Hexagonal Zr6PdSe2 from first principles

The starting structure is a calculated one from the Alexandria database (agm002315043).

Method
The geometry is from r2SCAN (our DFT code, 500 eV cutoff) under symmetry constraints. Values from the hybrid HSE06 (our DFT code), PBEsol (our DFT code) and the machine-learned potential PET-OMat-S follow a separate relaxation.

Computing times, on virtual CPUs of a shared AMD EPYC server
Method | k-points | One run
r2SCAN (our DFT code) | 5×5×8 | 51 s on 1 CPU
PBEsol (our DFT code) | 5×5×8 | 24 s on 1 CPU
SCAN (VASP) | 5×5×8 | not given
HSE06 (our DFT code) | 5×5×8 | 62 s on 6 CPUs
HSEsol (our DFT code) | 5×5×8 | 1.8 min on 6 CPUs
PET-OMat-S | n/a | under 1 s on 1 CPU
PBEsol+DMFT (w2dynamics) | 10×6×6 | not given
One run is the wall time to compute the 9-atom cell from scratch, at fixed geometry with those k-points, plus any analysis of its bands, orbitals and charges, which differs between methods. DMFT's k-points and times are for primitive cells, which can have fewer atoms, and one run covers its bands and all the iterations of its loop.

HSE06 tends to make a metal's bands too wide and its moments too large, so a GGA is often nearer to measurement. The density of states is a broadened average over interpolated bands, and can be 20% or more from the value at the Fermi level itself.

Structure
The crystal is hexagonal (P-62m). Its primitive cell in fractional coordinates:
a, b, c = 7.524, 7.524, 3.695 Å; α, β, γ = 90°, 90°, 120°
Se 0.3333 0.6667 0.5
Se 0.6667 0.3333 0.5
Zr 0.417 0 0
Zr 0.583 0.583 0
Zr 0 0.417 0
Zr 0.7441 0 0.5
Zr 0.2559 0.2559 0.5
Zr 0 0.7441 0.5
Pd 0 0 0

Stability
At 0 K, PBEsol finds no imaginary vibration at the zone centre.

Properties
Formation energy (eV/atom): r2SCAN gives −0.816, HSE06 gives −0.839, PBEsol gives −0.799, PET-OMat-S gives −0.692
Volume per atom (Å³): r2SCAN gives 20.13, HSE06 gives 19.88, PBEsol gives 19.49, PET-OMat-S gives 20.28
Bulk modulus (GPa): r2SCAN gives 126, HSE06 gives 131, PBEsol gives 132, PET-OMat-S gives 112
Density of states at E_F (states/eV per atom): r2SCAN gives 0.52, HSE06 gives 0.39, PBEsol gives 0.58
Shear modulus (GPa): r2SCAN gives 61, HSE06 gives 66, PBEsol gives 61, PET-OMat-S gives 51
Debye temperature from elasticity (K): r2SCAN gives 349, HSE06 gives 363, PBEsol gives 347, PET-OMat-S gives 321
Highest phonon at Γ (cm⁻¹): HSE06 gives 235, PBEsol gives 234, PET-OMat-S gives 216

It has no band gap in r2SCAN, and the states at the Fermi level are mainly Zr d. It has none in HSE06 or HSEsol either. Dynamical mean-field theory (PBEsol+DMFT in w2dynamics; U = 5.1 eV and J = 0.7 eV on Pd d; a static U of 3 eV on Se p) describes the paramagnet at 600 K. Such results depend on U and J, and some true Mott insulators stay metals. The paramagnet is a Fermi liquid. It has a mass enhancement of 1.0 and no large unscreened d moment.